Relaxed structures: Cd2SnGeAs4

The Ge and Cd atoms of Cd2SnGeAs4 were arranged in different patterns on the sites that they share. All patterns used one cell of 16 atoms with 6 of these sites, and the atoms and the lattice relaxed.

Cd2SnGeAs4 (C2), relaxed in LDA (CP2K):
{"group": "C2", "cell": {"a": 8.437, "b": 11.56, "c": 5.966, "beta": 134.99}, "sites": [["As", "4c", 0.2356, 0.3697, 0.4987], ["As", "4c", 0.237, 0.1303, 0.9727], ["Cd", "2a", 0, 0, 0], ["Cd", "2b", 0, 0.7501, 0.5], ["Ge", "2b", 0, 0.25, 0.5], ["Sn", "2a", 0, 0.5, 0]]}

Cd2SnGeAs4 (Fmm2), relaxed in LDA (CP2K):
{"group": "Fmm2", "cell": {"a": 8.269, "b": 8.272, "c": 12.071}, "sites": [["As", "8c", 0, 0.2364, 0.1221], ["As", "8d", 0.2364, 0, 0.8778], ["Cd", "8b", 0.25, 0.25, 0.25], ["Ge", "4a", 0, 0, 0], ["Sn", "4a", 0, 0, 0.5]]}

Cd2SnGeAs4 (Aem2), relaxed in LDA (CP2K):
{"group": "Aem2", "cell": {"a": 8.392, "b": 8.399, "c": 11.764}, "sites": [["As", "4c", 0.0027, 0.25, 0.891], ["As", "4c", 0.4974, 0.25, 0.3662], ["As", "8d", 0.2417, 0.0011, 0.1204], ["Cd", "4b", 0.5, 0, 0.4919], ["Cd", "4c", 0.244, 0.25, 0.7491], ["Ge", "4a", 0, 0, 0.01], ["Sn", "4c", 0.2419, 0.25, 0.251]]}

Cd2SnGeAs4 (P1), relaxed in PBEsol (VASP):
16
Lattice="-2.9803 2.9823 5.9703 2.9886 -2.9938 5.9809 6.004 6.0112 -0.0018" pbc="T T T"
As 4.538 4.616 1.42
As 1.495 1.4 1.577
Cd -0.029 3.012 3.071
As 4.386 1.457 4.388
As 1.584 4.495 4.372
As 1.586 -1.499 4.527
As -1.542 1.549 4.544
Ge -2.912 2.954 6.006
Cd 2.929 3.002 5.957
Sn -0.04 0.048 6.089
As 4.509 4.439 7.406
As 1.471 1.558 7.574
Cd 3.045 5.968 8.872
Ge 0.024 2.915 8.99
Cd 6.015 3.096 8.957
Sn 3.063 2.941 11.837

Cd2SnGeAs4 (P1), relaxed in LDA (CP2K):
16
Lattice="-2.9497 2.9513 5.9146 2.9604 -2.9657 5.9277 5.9424 5.9493 -0.0021" pbc="T T T"
As 4.486 4.566 1.406
As 1.481 1.389 1.561
Cd -0.034 2.977 3.039
As 4.35 1.439 4.348
As 1.559 4.447 4.339
As 1.57 -1.48 4.486
As -1.524 1.525 4.507
Cd 2.906 2.969 5.902
Sn -0.038 0.048 6.034
Ge -2.881 2.919 5.95
As 4.47 4.401 7.336
As 1.454 1.537 7.501
Cd 3.017 5.912 8.792
Ge 0.029 2.885 8.905
Cd 5.95 3.058 8.879
Sn 3.033 2.908 11.728
